Relaxed structures: Pb4SnSe3Te2

In Pb4SnSe3Te2, every Sn atom was replaced by Mg, Ge or Cd. Each began in the structure of Pb4SnSe3Te2, and the atoms and the lattice relaxed within its symmetry.

Pb4GeSe3Te2 (Cm), held on the lattice of Pb4SnSe3Te2, relaxed in PBE (doubtful):
{"group": "Cm", "cell": {"a": 7.728, "b": 4.484, "c": 18.458, "beta": 98.07}, "sites": [["Ge", "2a", 0.4453, 0.5, 0.9939], ["Pb", "2a", 0.0881, 0.5, 0.8129], ["Pb", "2a", 0.2036, 0, 0.6169], ["Pb", "2a", 0.3003, 0.5, 0.3968], ["Pb", "2a", 0.3846, 0, 0.1764], ["Se", "2a", 0.2095, 0.5, 0.0806], ["Se", "2a", 0.318, 0, 0.9124], ["Se", "2a", 0.4214, 0.5, 0.7147], ["Te", "2a", 0.0179, 0.5, 0.5072], ["Te", "2a", 0.1112, 0, 0.288]]}
